Relaxed structures: Sn3N4

One point defect at a time was put into Sn3N4: N vacancy; Sn vacancy (6-fold site); Sn vacancy (4-fold site). The perfect cell has 28 atoms. Its lattice was held, and the atoms relaxed.

A neutral N vacancy in Sn3N4 (Fd-3m), 28-atom cell, spin-polarized, relaxed in r2SCAN (VASP):
27
Lattice="4.523 0 4.523 4.523 0 -4.523 0 9.0461 0" pbc="T T T"
Sn 3.403 7.907 -3.382
N 3.336 5.763 -3.277
N 5.731 1.215 -1.21
Sn 5.619 3.384 -1.154
N 1.246 5.763 -1.187
N 3.324 7.852 -1.199
Sn 3.4 5.668 -1.123
Sn 1.141 7.907 -1.12
N 3.473 3.468 -1.05
N 5.598 5.559 -1.024
Sn 4.536 9.032 0.013
N 7.99 1.071 1.024
N 5.571 3.468 1.047
Sn 1.118 1.155 1.118
Sn 3.369 3.384 1.096
N 3.499 5.559 1.075
N 1.059 8.023 1.059
N 3.313 1.215 1.208
N 1.234 3.33 1.234
Sn 5.686 5.657 1.163
N 5.746 7.848 1.222
Sn 6.781 2.262 2.258
Sn 2.257 6.771 2.257
Sn 3.363 1.069 3.363
N 5.547 1.071 3.467
N 3.471 7.988 3.471
Sn 4.432 4.467 4.432

A neutral N vacancy in Sn3N4 (Fd-3m), 28-atom cell, spin-polarized, relaxed in PBEsol (VASP):
27
Lattice="4.5222 0 4.5222 4.5222 0 -4.5222 0 9.0443 0" pbc="T T T"
Sn 3.404 7.902 -3.38
N 3.334 5.758 -3.28
N 5.735 1.222 -1.205
Sn 5.617 3.387 -1.155
N 1.242 5.758 -1.188
N 3.325 7.848 -1.197
Sn 3.397 5.666 -1.125
Sn 1.142 7.902 -1.118
N 3.473 3.468 -1.049
N 5.596 5.559 -1.024
Sn 4.537 9.032 0.015
N 7.99 1.071 1.024
N 5.568 3.47 1.046
Sn 1.12 1.158 1.12
Sn 3.367 3.387 1.095
N 3.498 5.559 1.074
N 1.06 8.023 1.06
N 3.317 1.222 1.213
N 1.232 3.331 1.232
Sn 5.685 5.657 1.163
N 5.746 7.846 1.224
Sn 6.778 2.262 2.256
Sn 2.256 6.769 2.256
Sn 3.365 1.063 3.365
N 5.546 1.071 3.468
N 3.471 7.985 3.471
Sn 4.42 4.455 4.42

A neutral Sn vacancy (6-fold site) in Sn3N4 (Fd-3m), 28-atom cell, spin-polarized, relaxed in r2SCAN (VASP):
{"group": "P2/m", "cell": {"a": 6.397, "b": 6.397, "c": 9.046, "beta": 90.0}, "sites": [["N", "2m", 0.0135, 0, 0.2583], ["N", "2m", 0.4775, 0, 0.2628], ["N", "2n", 0.0159, 0.5, 0.2599], ["N", "2n", 0.4741, 0.5, 0.2415], ["N", "4o", 0.2495, 0.2325, 0.4881], ["N", "4o", 0.27, 0.2562, 0.0076], ["Sn", "1c", 0, 0, 0.5], ["Sn", "1e", 0.5, 0.5, 0], ["Sn", "1g", 0.5, 0, 0.5], ["Sn", "2m", 0.2576, 0, 0.8703], ["Sn", "2n", 0.2637, 0.5, 0.6199], ["Sn", "4o", 0.2422, 0.2492, 0.2428]]}

A neutral Sn vacancy (4-fold site) in Sn3N4 (Fd-3m), 28-atom cell, spin-polarized, relaxed in r2SCAN (VASP):
{"group": "P-4m2", "cell": {"a": 6.397, "c": 9.046}, "sites": [["N", "4j", 0, 0.2325, 0.1168], ["N", "4j", 0, 0.2864, 0.643], ["N", "4k", 0.2345, 0.5, 0.8702], ["N", "4k", 0.2693, 0.5, 0.3837], ["Sn", "1b", 0.5, 0.5, 0], ["Sn", "2g", 0, 0.5, 0.2526], ["Sn", "4j", 0, 0.2511, 0.877], ["Sn", "4k", 0.2526, 0.5, 0.6265]]}

A neutral Sn vacancy (4-fold site) in Sn3N4 (Fd-3m), 28-atom cell, spin-polarized, relaxed in PBEsol (VASP):
{"group": "P-4m2", "cell": {"a": 6.395, "c": 9.044}, "sites": [["N", "4j", 0, 0.2326, 0.1165], ["N", "4j", 0, 0.2853, 0.6421], ["N", "4k", 0.2355, 0.5, 0.8701], ["N", "4k", 0.2695, 0.5, 0.3836], ["Sn", "1b", 0.5, 0.5, 0], ["Sn", "2g", 0, 0.5, 0.2524], ["Sn", "4j", 0, 0.2516, 0.876], ["Sn", "4k", 0.2515, 0.5, 0.6268]]}
